Orthorhombic NbV2WSi8 from first principles

The starting structure is that of WMoSi4 (P4/mmm), with half of the W replaced by Nb and Mo replaced by V in one ordered arrangement.

PBE: plane-wave DFT (VASP), gave the structure
PET-OMat-S: machine-learned potential, relaxed for itself

Computing times, on virtual CPUs of a shared server
Method | k-points | One run
PBE (VASP) | 10×5×4 | not given
r2SCAN (Quantum ESPRESSO) | 10×5×4 | 4.8 min on 12 CPUs
PET-OMat-S | n/a | under 1 s on 1 CPU
One run is the wall time to compute the 12-atom cell from scratch, at fixed geometry with those k-points, plus any analysis of its bands, orbitals and charges, which differs between methods.

The density of states is a broadened average over interpolated bands, and can be 20% or more from the value at the Fermi level itself. The k-mesh alone can make changes of about 3% in the density of states, so its trend here is hardly resolved.

Property | PBE | PET-OMat-S
Formation energy (eV/atom) | −0.409 | −0.392
Volume per atom (Å³) | 13.55 | 13.58
Bulk modulus (GPa) | n/a | 175
Density of states within 0.4 eV of E_F (states/eV per atom) | 0.34 | n/a

It has no band gap in PBE.

At 0 K, PET-OMat-S finds no imaginary vibration in a supercell of 24 atoms.

{"space_group": "Pmmm (No. 47)", "abc_angstrom": [3.196, 6.414, 7.93], "angles": [90, 90, 90], "sites": [["Si", "2t", 0.5, 0.5, 0.1581], ["Si", "4u", 0, 0.2463, 0.3259], ["Si", "2s", 0.5, 0, 0.1592], ["V", "2m", 0, 0.249, 0], ["Nb", "1h", 0.5, 0.5, 0.5], ["W", "1d", 0.5, 0, 0.5]]}